Relaxed structures from a DFT study of interstitial Al in GaP (F-43m)

They can include metastable forms and reference structures, such as a clean host or a free molecule. Learned potentials proposed many of the starting structures, and made any amorphous part.

A periodic cell (AlGa27P27, charge +3), relaxed in r2SCAN:
55
Lattice="-8.178 0 8.178 0 8.178 8.178 -8.178 8.178 0" pbc="T T T"
Ga -0.08 0.079 0.085
Ga -2.669 2.667 0.087
Ga -5.463 5.468 0.168
Ga -2.672 0.082 2.674
Ga -0.085 2.668 2.671
Ga -5.46 2.753 2.754
Ga -8.175 5.472 2.751
Ga -2.759 5.454 2.76
Ga -5.474 8.168 2.757
P -4.104 4.095 4.109
P -6.82 6.813 4.111
P -9.552 9.547 4.134
Ga -5.469 0.169 5.464
Ga -8.178 2.751 5.473
Ga -2.751 2.751 5.464
Ga -10.763 5.465 5.466
Ga -5.462 5.456 5.465
Ga -0.165 5.471 5.459
Ga -8.172 8.17 5.457
Ga -2.757 8.171 5.475
Ga -5.463 10.765 5.466
P -6.821 4.097 6.826
P -4.104 6.813 6.824
P -6.845 9.526 6.847
P -9.569 12.258 6.846
P -9.53 6.847 6.855
P -12.254 9.568 6.853
Ga -5.469 2.749 8.178
Ga -8.174 5.452 8.174
Ga -2.75 5.466 8.177
Ga -10.905 8.2 8.2
Ga -5.453 8.171 8.172
Ga -8.192 10.912 8.191
P -6.854 6.851 9.529
P -12.261 12.256 9.535
P -9.554 4.13 9.558
P -12.251 6.849 9.577
P -14.978 9.547 9.559
P -4.131 9.547 9.556
P -9.554 9.564 9.552
P -6.848 12.255 9.575
P -9.556 14.978 9.557
Ga -5.469 5.469 10.764
Ga -8.204 8.203 10.902
Ga -10.914 10.913 10.914
P -9.577 6.853 12.252
P -12.26 9.527 12.26
P -6.857 9.572 12.252
P -15.001 12.273 12.285
P -9.529 12.255 12.259
P -12.281 14.994 12.286
Al -13.643 13.652 13.646
P -9.554 9.545 14.982
P -12.278 12.273 15.006
P -15.002 14.995 15.005

A periodic cell (AlGa27P27, charge +1), relaxed in r2SCAN:
55
Lattice="-8.178 0 8.178 0 8.178 8.178 -8.178 8.178 0" pbc="T T T"
Ga -0.04 0.033 0.05
Ga -2.675 2.675 0.034
Ga -5.442 5.463 0.106
Ga -2.652 0.033 2.668
Ga -5.438 2.741 2.722
Ga -0.029 2.669 2.682
Ga -8.167 5.475 2.722
P -4.084 4.099 4.086
P -6.802 6.825 4.084
P -9.538 9.547 4.09
Ga -5.442 0.104 5.438
Ga -2.722 2.741 5.439
Ga -10.777 5.464 5.444
Ga -5.444 5.465 5.445
Ga -0.101 5.465 5.441
Ga -8.163 8.191 5.431
Ga -5.442 10.796 5.442
Ga -8.166 2.741 5.451
P -6.803 4.098 6.803
P -4.082 6.826 6.806
P -9.508 6.851 6.821
P -6.823 9.533 6.823
P -12.246 9.569 6.821
P -9.555 12.267 6.825
Ga -5.451 2.741 8.164
Ga -8.163 5.457 8.161
Ga -2.72 5.476 8.167
Ga -10.895 8.197 8.171
Ga -5.431 8.193 8.166
Ga -8.174 10.92 8.174
P -9.528 4.118 9.535
P -6.822 6.85 9.51
P -14.975 9.547 9.527
P -4.088 9.543 9.545
P -9.535 9.554 9.533
P -12.242 12.266 9.508
P -9.529 15 9.533
P -12.244 6.849 9.557
P -6.825 12.267 9.558
Ga -5.448 5.463 10.783
Ga -10.903 5.455 10.903
Ga -13.633 8.191 10.902
Ga -8.174 8.198 10.892
Ga -10.893 10.922 10.89
P -9.556 6.85 12.243
P -12.238 9.532 12.24
P -6.823 9.57 12.245
P -15 12.259 12.24
P -9.507 12.264 12.241
P -12.25 15.002 12.25
Ga -10.9 8.192 13.635
Al -13.62 13.64 13.618
P -9.523 9.545 14.979
P -12.235 12.256 15.006
P -14.985 15.006 14.989

A periodic cell (AlGa27P27, charge -1), relaxed in r2SCAN:
55
Lattice="-8.178 0 8.178 0 8.178 8.178 -8.178 8.178 0" pbc="T T T"
Ga -5.387 5.404 0.064
Ga -10.794 8.189 2.636
Ga -8.193 10.787 2.641
P -4.078 4.082 4.078
P -6.808 6.802 4.074
P -9.528 9.52 4.071
Ga -5.391 0.035 5.391
Ga -5.445 5.448 5.445
Ga -0.059 5.401 5.386
Ga -8.166 8.164 5.435
Ga -2.713 8.163 5.449
Ga -10.895 10.902 5.443
Ga -10.675 5.468 5.48
Ga -5.518 10.685 5.524
P -6.804 4.074 6.806
P -4.077 6.803 6.814
P -12.238 9.532 6.803
P -9.537 12.254 6.808
P -9.499 6.88 6.864
P -6.901 9.482 6.901
Ga -8.154 5.447 8.157
Ga -5.436 8.164 8.174
Ga -10.834 8.261 8.248
Ga -2.633 10.794 8.188
Ga -13.615 10.878 8.158
Ga -10.877 13.625 8.159
Ga -8.256 10.861 8.255
P -9.515 4.082 9.519
P -12.237 6.825 9.543
P -6.854 6.864 9.513
P -14.98 9.475 9.481
P -4.068 9.517 9.533
P -12.229 12.241 9.463
P -6.805 12.254 9.537
P -9.482 14.995 9.488
P -9.657 9.679 9.658
Ga -5.464 5.452 10.691
Ga -8.247 8.258 10.831
Ga -10.892 5.447 10.894
Ga -13.624 8.163 10.891
Ga -5.442 10.898 10.894
Ga -8.156 13.623 10.878
Ga -11.683 11.66 11.686
P -9.54 6.824 12.239
P -6.803 9.53 12.239
P -15.064 12.191 12.207
P -9.465 12.255 12.24
P -12.198 15.029 12.207
P -12.313 9.466 12.312
Al -13.283 13.274 13.282
Ga -8.159 10.88 13.613
P -14.805 14.799 14.807
P -9.474 9.473 14.979
P -12.201 12.2 15.065
Ga -16.236 16.206 16.246

A periodic cell (AlGa27P27, charge -3), relaxed in r2SCAN:
55
Lattice="-8.178 0 8.178 0 8.178 8.178 -8.178 8.178 0" pbc="T T T"
Ga -5.438 5.466 0.053
Ga -5.412 2.72 2.721
Ga -10.785 8.203 2.856
P -9.409 9.619 4.041
P -4.012 4.066 4.09
P -6.813 6.813 4.086
P -7.52 11.381 4.69
Ga -5.406 5.453 5.421
Ga -8.242 8.181 5.434
Ga -10.799 10.84 5.441
Ga -8.05 13.543 5.493
Ga -5.484 10.531 5.637
P -12.224 9.485 6.728
P -6.8 4.104 6.784
P -9.608 6.834 6.765
P -4.018 6.784 6.828
P -9.5 12.252 6.861
P -6.869 9.34 6.989
Ga -8.222 5.51 8.092
Ga -13.533 10.866 8.063
Ga -10.875 2.764 8.189
Ga -5.359 8.143 8.228
Ga -16.268 8.241 8.242
Ga -10.838 8.239 8.209
Ga -10.774 13.648 8.183
Ga -8.234 10.811 8.261
P -6.873 6.913 9.439
P -12.177 12.277 9.353
P -9.428 4.096 9.532
P -14.858 9.63 9.544
P -6.804 12.242 9.544
P -12.204 6.815 9.558
P -4.022 9.528 9.565
P -9.479 15.058 9.562
P -9.674 9.637 9.65
Ga -5.641 5.3 10.453
Ga -7.365 3.458 10.618
Ga -8.237 8.245 10.819
Ga -10.813 5.44 10.901
Ga -13.597 8.163 10.906
Ga -8.162 13.62 10.884
Ga -11.753 11.573 11.558
P -12.367 14.961 12.063
P -6.823 9.541 12.232
P -9.569 12.295 12.225
P -9.409 6.755 12.279
P -12.238 9.405 12.355
Al -13.668 12.923 12.873
Ga -5.432 8.136 13.539
Ga -10.913 13.7 13.538
Ga -8.188 10.936 13.581
Ga -10.783 8.105 13.652
P -12.337 12.319 14.948
P -9.49 9.559 15.005
P -14.947 15.014 15.006

A periodic cell (AlGa27P27, charge -2, atomic moments summing to 0.4 μB), relaxed in r2SCAN:
55
Lattice="-8.178 0 8.178 0 8.178 8.178 -8.178 8.178 0" pbc="T T T"
Ga -5.434 5.448 0.048
Ga -5.419 2.747 2.737
Ga -8.175 5.453 2.722
Ga -5.42 8.146 2.726
Ga -10.83 8.206 2.832
P -9.439 9.604 4.031
P -4.016 4.08 4.102
P -6.819 6.817 4.095
P -7.46 11.476 4.686
Ga -5.411 5.464 5.432
Ga -8.251 8.189 5.429
Ga -10.798 10.854 5.434
Ga -8.092 13.583 5.522
Ga -5.469 10.505 5.67
P -12.211 9.486 6.724
P -6.801 4.109 6.789
P -9.61 6.847 6.778
P -4.029 6.799 6.837
P -9.496 12.256 6.86
P -6.889 9.35 6.997
Ga -13.533 10.855 8.042
Ga -8.228 5.513 8.09
Ga -10.843 2.738 8.224
Ga -16.281 8.245 8.239
Ga -10.843 8.246 8.222
Ga -5.372 8.154 8.232
Ga -10.768 13.663 8.162
Ga -8.244 10.822 8.278
P -12.146 12.257 9.309
P -6.886 6.922 9.44
P -9.426 4.109 9.547
P -14.847 9.615 9.535
P -12.205 6.807 9.551
P -4.037 9.54 9.577
P -6.817 12.25 9.553
P -9.491 15.057 9.566
P -9.678 9.641 9.665
Ga -5.628 5.275 10.339
Ga -7.361 3.447 10.596
Ga -8.235 8.259 10.836
Ga -10.821 5.447 10.911
Ga -11.677 11.507 11.475
P -12.406 14.935 12.112
P -6.827 9.56 12.24
P -9.576 12.294 12.245
P -9.42 6.773 12.278
P -12.248 9.402 12.352
Al -13.574 12.824 12.753
Ga -5.444 8.168 13.557
Ga -8.19 10.939 13.595
Ga -10.911 13.688 13.575
Ga -10.795 8.108 13.657
P -9.494 9.553 15.008
P -12.308 12.261 14.975
P -14.939 15.016 15.02

A periodic cell (AlGa27P27, atomic moments summing to 0.3 μB), relaxed in r2SCAN:
55
Lattice="-8.178 0 8.178 0 8.178 8.178 -8.178 8.178 0" pbc="T T T"
Ga -0.039 0.034 0.048
Ga -2.686 2.681 0.018
Ga -5.446 5.45 0.112
Ga -2.659 0.035 2.67
Ga -5.437 2.736 2.727
Ga -8.163 5.473 2.724
Ga -8.194 10.851 2.697
P -4.085 4.106 4.084
P -6.803 6.837 4.085
P -9.541 9.551 4.089
Ga -5.442 0.084 5.442
Ga -8.158 2.736 5.449
Ga -2.731 2.736 5.437
Ga -10.776 5.453 5.434
Ga -5.443 5.471 5.445
Ga -8.163 8.196 5.437
Ga -5.44 10.809 5.446
Ga -0.104 5.452 5.452
P -6.803 4.105 6.804
P -9.506 6.848 6.816
P -4.082 6.839 6.805
P -6.828 9.546 6.827
P -12.247 9.568 6.817
P -9.567 12.26 6.831
Ga -5.448 2.737 8.158
Ga -8.163 5.455 8.164
Ga -2.725 5.473 8.163
Ga -10.899 8.184 8.165
Ga -5.437 8.196 8.166
Ga -8.18 10.909 8.178
P -9.528 4.112 9.536
P -6.818 6.848 9.51
P -9.533 9.538 9.533
P -14.976 9.553 9.525
P -4.087 9.553 9.542
P -12.233 12.263 9.499
P -9.531 15.003 9.533
P -12.246 6.85 9.559
P -6.834 12.262 9.566
Ga -5.44 5.451 10.782
Ga -10.902 5.453 10.901
Ga -13.628 8.197 10.9
Ga -8.167 8.183 10.899
Ga -10.889 10.91 10.884
P -9.556 6.846 12.248
P -12.236 9.546 12.237
P -6.817 9.566 12.248
P -14.999 12.283 12.246
P -9.498 12.259 12.232
P -12.238 15.001 12.236
Ga -10.901 8.194 13.628
Al -13.62 13.657 13.62
P -9.52 9.55 14.975
P -12.234 12.285 15.005
P -15.001 14.999 15.006

A periodic cell (AlGa27P27, charge +2, atomic moments summing to 0.5 μB), relaxed in r2SCAN:
55
Lattice="-8.178 0 8.178 0 8.178 8.178 -8.178 8.178 0" pbc="T T T"
Ga -0.074 0.055 0.081
Ga -2.677 2.665 0.074
Ga -5.462 5.468 0.145
Ga -2.671 0.055 2.681
Ga -5.456 2.747 2.749
Ga -0.069 2.663 2.683
Ga -8.18 5.471 2.751
Ga -2.752 5.454 2.753
Ga -5.475 8.178 2.754
P -4.105 4.1 4.108
P -6.821 6.817 4.11
P -9.553 9.544 4.125
Ga -5.467 0.132 5.463
Ga -8.182 2.747 5.473
Ga -2.748 2.747 5.458
Ga -10.787 5.467 5.467
Ga -5.464 5.46 5.467
Ga -0.142 5.469 5.46
Ga -8.177 8.178 5.457
Ga -2.753 8.18 5.476
Ga -5.465 10.785 5.465
P -6.824 4.099 6.825
P -4.105 6.818 6.825
P -6.847 9.532 6.849
P -12.259 9.571 6.848
P -9.575 12.262 6.845
P -9.532 6.851 6.852
Ga -5.472 2.747 8.181
Ga -8.178 5.455 8.177
Ga -2.747 5.471 8.182
Ga -10.91 8.203 8.198
Ga -5.454 8.18 8.178
Ga -8.194 10.921 8.193
P -6.853 6.853 9.531
P -12.263 12.262 9.532
P -9.551 4.126 9.556
P -12.255 6.851 9.578
P -14.983 9.544 9.554
P -4.122 9.543 9.56
P -9.555 9.566 9.553
P -6.844 12.26 9.577
P -9.552 14.984 9.557
Ga -5.471 5.468 10.788
Ga -8.201 8.204 10.907
Ga -10.916 10.921 10.914
P -9.577 6.853 12.256
P -12.26 9.532 12.261
P -6.85 9.572 12.258
P -15.021 12.26 12.265
P -9.531 12.26 12.262
P -12.275 15.004 12.275
Al -13.643 13.637 13.645
P -9.548 9.543 14.987
P -12.26 12.258 15.026
P -15.01 15.004 15.013

A periodic cell (AlGa27P27, atomic moments summing to 0.4 μB), relaxed in r2SCAN:
55
Lattice="-8.178 0 8.178 0 8.178 8.178 -8.178 8.178 0" pbc="T T T"
Ga -2.728 2.673 0.066
Ga -5.487 5.428 0.057
Ga -8.139 10.867 2.743
Ga -2.734 5.41 2.765
P -6.829 6.693 4.017
P -4.117 4.042 4.099
P -9.649 9.504 4.1
Ga -7.121 9.21 4.553
Al -8.976 7.33 4.873
Ga -5.485 5.398 5.471
Ga -2.75 8.144 5.476
Ga -10.971 10.865 5.503
Ga -8.206 13.604 5.486
Ga -5.416 10.936 5.602
P -6.848 4.053 6.836
P -4.134 6.777 6.822
P -12.309 9.494 6.845
P -9.579 12.223 6.832
P -6.857 9.516 6.897
P -9.646 6.708 6.965
Ga -8.187 5.386 8.236
Ga -2.776 5.406 8.18
Ga -5.492 8.135 8.19
Ga -10.955 8.166 8.237
Ga -13.648 10.879 8.182
Ga -8.226 10.866 8.203
Ga -8.202 16.317 8.187
P -14.992 9.498 9.515
P -6.846 12.203 9.545
P -9.577 14.942 9.531
P -9.544 4.03 9.608
P -12.265 6.766 9.575
P -6.84 6.773 9.575
P -9.573 9.515 9.582
P -4.123 9.489 9.558
P -12.295 12.227 9.572
Ga -8.209 8.144 10.927
Ga -13.605 8.159 10.886
Ga -10.926 10.866 10.947
Ga -5.484 10.857 10.919
Ga -8.243 13.529 10.869
Ga -13.655 13.598 10.941
Ga -10.968 16.274 10.897
P -9.562 6.78 12.299
P -12.285 9.525 12.322
P -6.845 9.504 12.294
P -9.581 12.231 12.312
P -14.992 12.257 12.335
P -12.301 14.939 12.318
Ga -8.213 10.864 13.655
Ga -10.969 13.556 13.703
Ga -13.67 16.313 13.654
P -9.572 9.507 15.026
P -15.015 14.948 15.029
P -12.269 12.249 15.108

A periodic cell (AlGa27P27, atomic moments summing to 0.4 μB), relaxed in r2SCAN:
55
Lattice="-8.178 0 8.178 0 8.178 8.178 -8.178 8.178 0" pbc="T T T"
Ga -2.864 5.365 2.815
P -6.829 6.841 4.024
P -9.572 9.589 4.048
P -4.212 4.051 4.116
Ga -8.146 8.233 5.343
Ga -2.791 2.755 5.415
Ga -5.511 5.488 5.436
P -9.464 6.818 6.691
P -6.842 4.095 6.774
P -4.12 6.84 6.782
P -12.388 9.593 6.765
P -6.818 9.582 6.757
P -9.58 12.303 6.762
Al -10.279 8.968 7.368
Ga -2.745 5.49 8.137
Ga -5.461 8.219 8.129
Ga -8.165 10.98 8.105
Ga -5.496 2.771 8.169
Ga -8.169 5.445 8.174
Ga -10.085 7.096 9.229
P -9.591 4.103 9.541
P -6.794 6.838 9.494
P -15.015 9.562 9.508
P -4.114 9.572 9.502
P -9.52 9.657 9.531
P -12.291 12.305 9.503
P -6.836 12.304 9.496
P -9.571 15.029 9.502
P -12.383 6.766 9.615
Ga -8.199 2.744 10.862
Ga -5.471 5.477 10.873
Ga -13.658 8.216 10.885
Ga -8.19 8.155 10.873
Ga -2.744 8.22 10.864
Ga -5.514 10.905 10.853
Ga -10.95 10.963 10.879
Ga -8.204 13.666 10.852
P -12.28 9.575 12.235
P -6.862 9.557 12.23
P -15.026 12.299 12.234
P -9.558 12.298 12.228
P -12.286 15.024 12.225
P -9.602 6.816 12.257
Ga -8.203 5.491 13.607
Ga -10.935 8.204 13.608
Ga -5.491 8.19 13.573
Ga -8.216 10.922 13.596
Ga -13.633 10.952 13.585
Ga -10.927 13.666 13.576
P -9.573 9.564 14.965
P -12.273 12.309 14.957
P -15.004 15.018 14.962
Ga -8.197 8.207 16.317
Ga -10.925 10.935 16.325
Ga -13.642 13.659 16.327

A periodic cell (AlGa27P27, charge -1), relaxed in r2SCAN:
55
Lattice="-8.178 0 8.178 0 8.178 8.178 -8.178 8.178 0" pbc="T T T"
Ga -5.447 8.116 2.693
P -6.84 6.763 4.031
P -4.074 4.095 4.063
P -9.52 9.537 4.058
Ga -5.415 0.023 5.414
Ga -5.452 5.452 5.426
Ga -8.178 8.132 5.391
Ga -10.892 10.885 5.426
Ga -2.655 8.08 5.451
P -6.766 9.434 6.718
P -6.795 4.073 6.796
P -9.533 6.795 6.777
P -4.082 6.79 6.812
P -12.232 9.53 6.793
P -9.604 12.301 6.769
Al -7.306 11.62 7.252
Ga -13.512 5.495 8.134
Ga -2.779 5.435 8.212
Ga -8.161 5.452 8.151
Ga -16.331 8.175 8.156
Ga -10.873 8.165 8.152
Ga -5.436 8.164 8.156
Ga -13.616 10.883 8.161
Ga -9.18 11.709 9.146
P -9.517 4.077 9.518
P -12.192 6.815 9.535
P -6.793 6.805 9.519
P -14.966 9.503 9.522
P -4.078 9.54 9.502
P -6.724 12.338 9.48
P -9.554 15.023 9.513
P -9.565 9.419 9.594
P -12.265 12.201 9.559
Ga -5.434 5.417 10.842
Ga -10.832 5.459 10.921
Ga -8.155 8.128 10.923
Ga -2.723 8.191 10.882
Ga -16.317 10.89 10.861
Ga -5.437 10.912 10.85
Ga -8.252 13.583 10.86
Ga -10.95 10.764 10.963
P -6.792 9.547 12.229
P -14.899 12.206 12.178
P -12.255 14.975 12.23
P -9.408 6.718 12.335
P -12.248 9.394 12.279
P -9.567 12.213 12.273
Ga -13.57 10.815 13.555
Ga -8.167 10.89 13.617
Ga -10.892 13.599 13.61
Ga -16.124 13.507 13.691
P -12.252 12.231 14.94
P -9.522 9.508 14.97
P -14.909 15.049 14.991
Ga -10.88 10.902 16.316

A periodic cell (AlGa27P27, charge -1), relaxed in r2SCAN:
55
Lattice="-8.178 0 8.178 0 8.178 8.178 -8.178 8.178 0" pbc="T T T"
Ga -2.735 2.693 0.043
Ga -8.209 8.146 0.137
Al -6.367 6.187 0.957
Ga -5.463 2.689 2.787
Ga -0.034 2.747 2.78
Ga -2.758 5.447 2.77
Ga -5.563 8.147 2.787
P -4.116 4.082 4.13
P -6.877 6.764 4.148
P -9.556 9.516 4.132
Ga -8.17 2.649 5.52
Ga -5.488 5.443 5.504
Ga -13.56 8.13 5.485
Ga -8.186 8.137 5.509
Ga -2.752 8.19 5.499
Ga -10.915 10.907 5.482
Ga -5.47 10.875 5.48
Ga -8.204 13.617 5.507
P -9.542 6.762 6.82
P -6.839 9.526 6.845
P -6.837 4.055 6.856
P -4.11 6.806 6.855
P -12.261 9.566 6.855
P -9.563 12.255 6.864
Ga -12.648 6.257 7.232
Ga -8.194 5.434 8.212
Ga -10.876 8.159 8.172
Ga -5.475 8.179 8.219
Ga -13.649 10.898 8.221
Ga -8.208 10.872 8.208
Ga -10.936 13.622 8.231
P -9.579 4.084 9.582
P -6.831 6.796 9.582
P -12.262 6.874 9.631
P -9.553 9.513 9.565
P -4.1 9.521 9.592
P -15.027 9.584 9.605
P -12.282 12.231 9.583
P -6.875 12.151 9.625
P -9.579 14.939 9.626
Ga -8.18 8.176 10.947
Ga -10.941 10.841 10.929
Ga -13.642 13.606 10.937
Ga -10.931 16.316 10.938
Ga -8.233 13.533 10.983
P -9.56 6.821 12.312
P -12.321 9.51 12.292
P -6.79 9.491 12.336
P -9.536 12.132 12.296
P -15.014 12.26 12.325
P -12.238 14.927 12.279
Ga -10.852 13.496 13.603
P -12.228 12.148 14.976
P -15.061 15.025 15.024
P -9.539 9.498 15.078

A periodic cell (AlGa27P27, charge -1, atomic moments summing to 0.8 μB), relaxed in r2SCAN:
55
Lattice="-8.178 0 8.178 0 8.178 8.178 -8.178 8.178 0" pbc="T T T"
Ga -5.455 8.113 2.681
P -4.058 4.097 4.057
P -6.816 6.764 4.052
P -9.514 9.524 4.059
Ga -5.409 0.004 5.408
Ga -5.427 5.442 5.435
Ga -8.176 8.129 5.396
Ga -10.864 10.886 5.403
Ga -2.684 8.105 5.464
P -6.721 9.398 6.722
P -9.487 12.303 6.693
P -6.798 4.079 6.793
P -4.031 6.743 6.838
P -9.527 6.809 6.789
P -12.235 9.553 6.782
Al -7.356 11.498 7.369
Ga -13.524 5.447 8.088
Ga -10.885 8.181 8.143
Ga -8.152 5.46 8.151
Ga -5.391 8.124 8.175
Ga -13.621 10.892 8.159
Ga -10.874 13.564 8.248
Ga -9.233 11.786 9.251
P -9.509 4.077 9.508
P -12.231 6.81 9.486
P -6.795 6.813 9.531
P -14.967 9.508 9.51
P -4.06 9.524 9.515
P -6.706 12.327 9.499
P -9.52 15.023 9.536
P -9.586 9.469 9.575
P -12.292 12.213 9.572
Ga -10.871 5.456 10.865
Ga -8.154 8.187 10.883
Ga -16.327 10.881 10.865
Ga -5.41 10.891 10.86
Ga -13.629 13.6 10.879
Ga -8.222 13.587 10.908
Ga -10.891 16.348 10.893
Ga -10.987 10.779 10.985
P -9.495 6.806 12.232
P -6.784 9.552 12.231
P -14.947 12.22 12.222
P -12.239 14.964 12.246
P -12.282 9.405 12.286
P -9.561 12.218 12.28
Ga -8.09 5.453 13.526
Ga -13.577 10.835 13.573
Ga -8.163 10.885 13.615
Ga -10.87 13.591 13.629
P -12.226 12.221 14.94
P -14.944 14.995 14.947
P -9.514 9.508 14.971
Ga -10.871 10.883 16.326
Ga -16.325 16.33 16.328

A periodic cell (AlGa27P27, charge -2, atomic moments summing to 0.4 μB), relaxed in r2SCAN:
55
Lattice="-8.178 0 8.178 0 8.178 8.178 -8.178 8.178 0" pbc="T T T"
Ga -8.193 10.855 2.767
Ga -6.445 9 3.688
P -4.056 4.103 4.044
P -6.833 6.708 4.13
P -9.547 9.485 4.099
Ga -8.108 2.746 5.44
Ga -2.709 2.706 5.374
Ga -5.499 10.838 5.433
Ga -5.417 5.419 5.455
Ga -8.215 8.063 5.497
P -12.167 9.483 6.696
P -9.506 6.67 6.808
P -4.05 6.83 6.767
P -6.832 9.499 6.819
P -9.514 12.25 6.77
P -6.678 4.006 6.854
Ga -2.673 5.472 8.128
Ga -10.829 8.096 8.076
Ga -8.096 5.355 8.168
Ga -5.43 8.161 8.151
Ga -13.4 10.773 8.192
Ga -8.143 10.867 8.161
P -12.203 6.726 9.428
P -9.502 4.05 9.539
P -6.779 6.783 9.507
P -9.51 9.501 9.465
P -4.061 9.538 9.505
P -15.013 9.57 9.473
P -12.177 12.309 9.511
P -6.798 12.275 9.488
P -9.498 15.002 9.501
Al -12.698 8.929 9.965
Ga -8.144 8.169 10.844
Ga -10.782 10.906 10.823
Ga -10.863 5.447 10.854
Ga -5.425 10.923 10.855
Ga -13.594 13.603 10.867
Ga -8.146 13.63 10.867
Ga -10.888 16.341 10.875
P -9.516 6.819 12.219
P -6.785 9.544 12.213
P -12.169 9.618 12.208
P -14.979 12.286 12.243
P -9.477 12.265 12.222
P -12.239 14.957 12.227
Ga -8.161 5.455 13.596
Ga -10.875 8.186 13.567
Ga -5.415 8.17 13.559
Ga -10.891 13.571 13.58
P -9.516 9.563 14.95
P -12.285 12.238 14.929
P -14.97 15.005 14.94
Ga -8.149 8.175 16.308
Ga -10.888 10.92 16.312
Ga -13.621 13.609 16.278

A periodic cell (AlGa27P27, charge +1), relaxed in r2SCAN:
55
Lattice="-8.178 0 8.178 0 8.178 8.178 -8.178 8.178 0" pbc="T T T"
Ga -5.384 2.702 2.685
Ga -7.996 5.53 2.771
P -4.042 4.08 4.044
P -9.489 9.518 4.032
P -6.724 6.854 4.108
Ga -2.685 2.7 5.381
Ga -5.402 5.408 5.412
Ga -8.155 8.179 5.421
P -4.093 6.846 6.737
P -9.478 12.24 6.721
P -6.765 4.069 6.77
P -9.492 6.789 6.765
P -12.212 9.512 6.755
P -6.747 9.505 6.752
Ga -2.754 5.516 8.005
Ga -8.131 5.435 8.13
Ga -10.879 8.13 8.117
Al -8.093 10.821 8.092
Ga -13.586 10.86 8.109
Ga -5.419 8.172 8.155
P -9.493 4.074 9.493
P -12.226 6.79 9.498
P -6.766 6.788 9.493
P -14.947 9.517 9.491
P -9.512 9.46 9.508
P -4.035 9.521 9.487
P -12.242 12.227 9.502
P -6.725 12.246 9.482
P -9.482 14.994 9.493
Ga -9.548 12.242 9.576
Ga -13.597 8.151 10.832
Ga -16.311 10.886 10.848
Ga -10.857 5.438 10.855
Ga -8.121 8.132 10.877
Ga -13.589 13.618 10.867
Ga -10.866 16.345 10.862
Ga -10.983 10.725 10.979
P -9.5 6.79 12.227
P -6.757 9.514 12.211
P -14.943 12.241 12.206
P -9.495 12.227 12.245
P -12.215 14.969 12.218
P -12.305 9.444 12.304
Ga -10.831 8.151 13.596
Ga -13.602 10.909 13.601
Ga -8.106 10.86 13.589
Ga -16.291 13.615 13.554
Ga -10.866 13.617 13.59
Ga -13.578 16.335 13.575
P -9.49 9.515 14.949
P -12.209 12.242 14.945
P -14.932 14.963 14.931
Ga -10.849 10.888 16.308
Ga -13.557 13.617 16.291
Ga -16.282 16.337 16.285

A periodic cell (AlGa27P27, atomic moments summing to 0.4 μB), relaxed in r2SCAN:
55
Lattice="-8.178 0 8.178 0 8.178 8.178 -8.178 8.178 0" pbc="T T T"
Ga -2.713 0.003 2.715
Ga -5.452 8.123 2.688
P -4.059 4.09 4.062
P -6.805 6.771 4.058
P -9.509 9.524 4.063
Ga -5.41 0.009 5.409
Ga -5.428 5.438 5.436
Ga -8.178 8.125 5.398
Ga -10.873 10.878 5.412
Ga -2.684 8.122 5.453
P -6.717 9.383 6.719
P -9.503 12.301 6.708
P -6.79 4.074 6.789
P -9.523 6.788 6.784
P -4.043 6.765 6.817
P -12.233 9.536 6.791
Al -7.376 11.459 7.385
Ga -8.147 0.003 8.148
Ga -13.548 5.473 8.102
Ga -10.883 8.156 8.141
Ga -8.151 5.443 8.151
Ga -5.396 8.122 8.181
Ga -13.614 10.889 8.155
Ga -10.886 13.617 8.219
Ga -9.227 11.774 9.233
P -9.512 4.072 9.515
P -12.234 6.806 9.503
P -6.787 6.79 9.528
P -14.962 9.513 9.518
P -4.06 9.522 9.51
P -6.714 12.314 9.514
P -9.519 15.034 9.529
P -9.573 9.445 9.562
P -12.264 12.208 9.556
Ga -10.871 5.448 10.869
Ga -8.145 8.169 10.878
Ga -16.324 10.886 10.87
Ga -5.41 10.882 10.871
Ga -13.61 13.597 10.881
Ga -8.21 13.625 10.904
Ga -10.97 10.759 10.969
P -9.503 6.807 12.231
P -6.787 9.539 12.231
P -14.949 12.227 12.234
P -12.239 14.967 12.244
P -12.281 9.42 12.282
P -9.552 12.21 12.262
Ga -8.102 5.479 13.545
Ga -13.58 10.835 13.577
Ga -8.156 10.887 13.613
Ga -10.877 13.594 13.613
P -12.238 12.226 14.948
P -9.521 9.515 14.967
P -14.949 15.012 14.953
Ga -10.873 10.891 16.326
